Relaxed structures: HfCoPdIn

The Co and Pd atoms of HfCoPdIn were arranged in different patterns on the sites that they share. All patterns used one cell of 16 atoms with 8 of these sites, and the atoms and the lattice relaxed.

HfCoPdIn (F-43m), spin-polarized, relaxed in PBEsol (VASP):
{"group": "F-43m", "cell": {"a": 6.343}, "sites": [["Co", "4c", 0.25, 0.25, 0.25], ["Hf", "4a", 0, 0, 0], ["In", "4b", 0, 0, 0.5], ["Pd", "4d", 0.25, 0.25, 0.75]]}

HfCoPdIn (P42/mmc), spin-polarized, relaxed in PBEsol (VASP):
{"group": "P4_2/mmc", "cell": {"a": 4.483, "c": 6.352}, "sites": [["Co", "2f", 0.5, 0.5, 0.25], ["Hf", "2c", 0, 0.5, 0], ["In", "2d", 0, 0.5, 0.5], ["Pd", "2e", 0, 0, 0.25]]}
